Relaxed structures: MoSeS

In a sheet of MoSeS, every Mo atom was replaced by Nb or W. Each began in the structure of MoSeS, and the atoms and the in-plane lattice relaxed within its symmetry.

A sheet of MoSeS, relaxed in PBE (CP2K):
3
Lattice="3.2624 0 0 -1.6312 2.8253 0 0 0 16.2419" pbc="T T F"
S 0 1.884 6.497
Mo 1.631 0.942 8.031
Se 0 1.884 9.744

A sheet of NbSeS, held on the lattice of MoSeS, relaxed in PBEsol (GPAW):
3
Lattice="3.2023 0 0 -1.6012 2.7733 0 0 0 16.2419" pbc="T T F"
S 0 1.849 6.457
Nb 1.601 0.924 8.02
Se 0 1.849 9.796

A sheet of NbSeS, held on the lattice of MoSeS, relaxed in PBE (CP2K):
3
Lattice="3.2625 0 0 -1.6312 2.8254 0 0 0 16.2419" pbc="T T F"
S 0 1.884 6.448
Nb 1.631 0.942 8.017
Se 0 1.884 9.808
